Crystal record: Mo2SSe2Te (C2/m)

Mo2SSe2Te was derived from Sn2SSe2Te (C2/m; itself made from SnS2 by substitution) by replacing Sn by Mo.

The geometry is from PBEsol (our DFT code, 420 eV cutoff) under symmetry constraints. Values from the machine-learned potential SevenNet-l3i5 follow a separate relaxation.

Computing times, on virtual CPUs of a shared AMD EPYC server
Method | k-points | One run
PBEsol (our DFT code) | 5×5×5 | 59 s on 1 CPU
r2SCAN (VASP) | 5×5×5 | not given
HISS (our DFT code) | 3×3×3 | 97 s on 2 CPUs
HSE06 (VASP) | 3×3×3 | not given
SevenNet-l3i5 | n/a | under 1 s on 1 CPU
PBEsol+DMFT (w2dynamics) | 6×6×6 | not given
One run is the wall time to compute the 12-atom cell from scratch, at fixed geometry with those k-points, plus any analysis of its bands, orbitals and charges, which differs between methods. DMFT's k-points and times are for primitive cells, which can have fewer atoms, and one run covers its bands and all the iterations of its loop.

A machine-learned potential finds that this structure, once disturbed, distorts and gains at least 139 meV per atom. The formation energy's elemental references include the S8 molecule. The density of states is a broadened average over interpolated bands, and can be 20% or more from the value at the Fermi level itself.

data_Mo2SSe2Te
_symmetry_space_group_name_H-M 'C2/m'
_symmetry_Int_Tables_number 12
_cell_length_a 12.012
_cell_length_b 6.897
_cell_length_c 6.88
_cell_angle_alpha 90
_cell_angle_beta 124.03
_cell_angle_gamma 90
loop_
_atom_site_label
_atom_site_fract_x
_atom_site_fract_y
_atom_site_fract_z
S1 0.2546 0 0.2559
Se1 0.0045 0.2293 0.7573
Mo1 0.25 0.25 0.5
Mo2 0 0.5 0.5
Mo3 0 0.5 0
Te1 0.768 0 0.2152

At 0 K, PBEsol finds it unstable, with imaginary vibration at the zone centre (down to 250i cm⁻¹).

Property | PBEsol | SevenNet-l3i5
Formation energy (eV/atom) | −0.303 | −0.344
Volume per atom (Å³) | 19.68 | 21.42
Bulk modulus (GPa) | 79 | 50
Density of states within 0.4 eV of E_F (states/eV per atom) | 0.67 | n/a
Shear modulus (GPa) | 43 | 8
Debye temperature from elasticity (K) | 300 | 132
Highest phonon at Γ (cm⁻¹) | 320 | 294

It has no band gap in PBEsol, and the states at the Fermi level are mainly Mo d. Dynamical mean-field theory (PBEsol+DMFT in w2dynamics; U = 3.2 eV and J = 0.53 eV on Mo d; a static U of 3 eV on S p and 3 eV on Se p and 2 eV on Te p) describes the paramagnet at 600 K. Such results depend on U and J, and some true Mott insulators stay metals. The paramagnet is a Fermi liquid. It has a mass enhancement of 1.2 and no large unscreened d moment.